Relaxed structures: MnP

Films of MnP with (001) faces were cut to different thicknesses. Each has the bulk's composition, and bare surfaces. The in-plane lattice was held at the bulk's, and all atoms relaxed.

MnP (Pnma), spin-polarized, relaxed in PBE (GPAW):
{"group": "Pnma", "cell": {"a": 5.2, "b": 3.17, "c": 5.853}, "sites": [["Mn", "4c", 0.004, 0.25, 0.8043], ["P", "4c", 0.187, 0.25, 0.4298]]}

The (001) surface of MnP (Pnma), 5.8 Å film, spin-polarized, relaxed in PBE (GPAW):
8
Lattice="5.1998 0 0 0 3.1701 0 0 0 18.0289" pbc="T T F"
P 4.199 2.378 6.429
Mn 2.707 0.793 7.331
Mn 5.168 0.793 7.826
P 1.513 2.378 8.51
P 3.687 0.793 9.519
Mn 0.031 2.378 10.202
Mn 2.493 2.378 10.697
P 1.001 0.793 11.6

The (001) surface of MnP (Pnma), 8.8 Å film, spin-polarized, relaxed in PBE (GPAW):
12
Lattice="5.1998 0 0 0 3.1701 0 0 0 20.9497" pbc="T T F"
P 4.222 2.378 6.455
Mn 2.687 0.793 7.281
Mn 5.185 0.793 7.853
P 1.566 2.378 8.563
P 3.609 0.793 9.454
Mn 5.181 2.378 10.192
Mn 2.581 2.378 10.758
P 1.009 0.793 11.496
P 4.166 2.378 12.386
Mn 2.585 0.793 13.097
Mn 0.087 0.793 13.669
P 1.622 2.378 14.494

The (001) surface of MnP (Pnma), 11.7 Å film, spin-polarized, relaxed in PBE (GPAW):
16
Lattice="5.1998 0 0 0 3.1701 0 0 0 23.8706" pbc="T T F"
P 4.222 2.378 6.45
Mn 2.698 0.793 7.284
Mn 5.195 0.793 7.835
P 1.577 2.378 8.559
P 3.617 0.793 9.455
Mn 5.193 2.378 10.168
Mn 2.576 2.378 10.783
P 0.972 0.793 11.532
P 4.228 2.378 12.338
Mn 2.624 0.793 13.088
Mn 0.007 0.793 13.702
P 1.583 2.378 14.416
P 3.623 0.793 15.311
Mn 0.004 2.378 16.035
Mn 2.502 2.378 16.586
P 0.978 0.793 17.421
